Relaxed structures: NiSe

Sheets with different numbers of (001) layers were taken from layered NiSe, stacked as in the bulk. Each sheet stands free in vacuum, and its atoms and in-plane lattice relaxed.

NiSe (P4/nmm), relaxed in PBE+D3(BJ) (GPAW):
{"group": "P4/nmm", "origin": 2, "cell": {"a": 3.592, "c": 5.161}, "sites": [["Ni", "2a", 0.25, 0.75, 0], ["Se", "2c", 0.25, 0.25, 0.2956]]}

A sheet of NiSe (P4/nmm), 1 layer, relaxed in PBE+D3(BJ) (GPAW) (doubtful):
4
Lattice="3.6193 0 0 0 3.6193 0 0 0 16.0474" pbc="T T F"
Se 1.81 0 6.517
Ni 0 0 8.024
Ni 1.81 1.81 8.024
Se 0 1.81 9.531

A sheet of NiSe (P4/nmm), 2 layers, relaxed in PBE+D3(BJ) (GPAW):
8
Lattice="3.5836 0 0 0 3.5836 0 0 0 21.2109" pbc="T T F"
Se 1.792 0 6.507
Ni 0 0 8.02
Ni 1.792 1.792 8.02
Se 0 1.792 9.578
Se 1.792 0 11.633
Ni 0 0 13.191
Ni 1.792 1.792 13.191
Se 0 1.792 14.704

A sheet of NiSe (P4/nmm), 3 layers, relaxed in PBE+D3(BJ) (GPAW):
12
Lattice="3.5936 0 0 0 3.5936 0 0 0 26.3743" pbc="T T F"
Se 1.797 0 6.508
Ni 0 0 8.015
Ni 1.797 1.797 8.015
Se 0 1.797 9.558
Se 1.797 0 11.657
Ni 0 0 13.187
Ni 1.797 1.797 13.187
Se 0 1.797 14.717
Se 1.797 0 16.817
Ni 0 0 18.359
Ni 1.797 1.797 18.359
Se 0 1.797 19.866

A sheet of NiSe (P4/nmm), 4 layers, relaxed in PBE+D3(BJ) (GPAW):
16
Lattice="3.5875 0 0 0 3.5875 0 0 0 31.5377" pbc="T T F"
Se 1.794 0 6.483
Ni 0 0 7.994
Ni 1.794 1.794 7.994
Se 0 1.794 9.544
Se 1.794 0 11.635
Ni 0 0 13.171
Ni 1.794 1.794 13.171
Se 0 1.794 14.696
Se 1.794 0 16.841
Ni 0 0 18.366
Ni 1.794 1.794 18.366
Se 0 1.794 19.902
Se 1.794 0 21.994
Ni 0 0 23.544
Ni 1.794 1.794 23.544
Se 0 1.794 25.055
